Crystal record: Hf3Co2Ni3 (P-62m)

Hf3Co2Ni3 was built from Hf3Co2Cu3 (P-62m) by replacing Cu by Ni.

Structure relaxed by r2SCAN in the program VASP. Also run on that structure: the hybrid HSE06 (VASP). Relaxed separately: PBEsol (VASP) and the machine-learned potential SevenNet-0.

Computing times, on virtual CPUs of a shared Intel Xeon server
Method | k-points | One run
r2SCAN (VASP) | 7×7×12 | 6.8 min on 4 CPUs
PBEsol (VASP) | 7×7×12 | 4 min on 1 CPU
MS-B86bl (VASP) | 7×7×12 | 3.2 min on 8 CPUs
HSE06 (VASP) | 6×6×10 | 35 min on 16 CPUs
SevenNet-0 | n/a | under 1 s on 1 CPU
One run is the wall time to compute the 8-atom cell from scratch, at fixed geometry with those k-points, plus any analysis of its bands, orbitals and charges, which differs between methods. HSE06 (VASP) takes its exact exchange from every second k-point along each axis.

The properties listed below are for a state with no moment on Co or Ni. HSE06 tends to make a metal's bands too wide and its moments too large, so a GGA is often nearer to measurement. The density of states is a broadened average over interpolated bands, and can be 20% or more from the value at the Fermi level itself.

Formation energy (eV/atom): r2SCAN gives −0.320, PBEsol gives −0.411, SevenNet-0 gives −0.439
Volume per atom (Å³): r2SCAN gives 14.33, PBEsol gives 14.12, SevenNet-0 gives 14.81
Bulk modulus (GPa): SevenNet-0 gives 165
Density of states at E_F (states/eV per atom): r2SCAN gives 0.67, HSE06 gives 0.41, PBEsol gives 0.67

It has no band gap in r2SCAN, and the states at the Fermi level are mainly Co d, Ni d and Hf d. It has none in HSE06 either.

At 0 K, SevenNet-0 finds it unstable, with imaginary vibration in a supercell of 64 atoms (down to 25i cm⁻¹).

The crystal is hexagonal (P-62m). Its primitive cell in extended XYZ format, in Å:
8
Lattice="6.3244 0 0 -3.1622 5.4771 0 0 0 3.3105" pbc="T T T"
Co 0 3.651 1.655
Co 3.162 1.826 1.655
Ni 4.891 0 1.655
Ni 0.716 1.241 1.655
Ni -2.446 4.236 1.655
Hf 2.435 0 0
Hf 1.945 3.368 0
Hf -1.218 2.109 0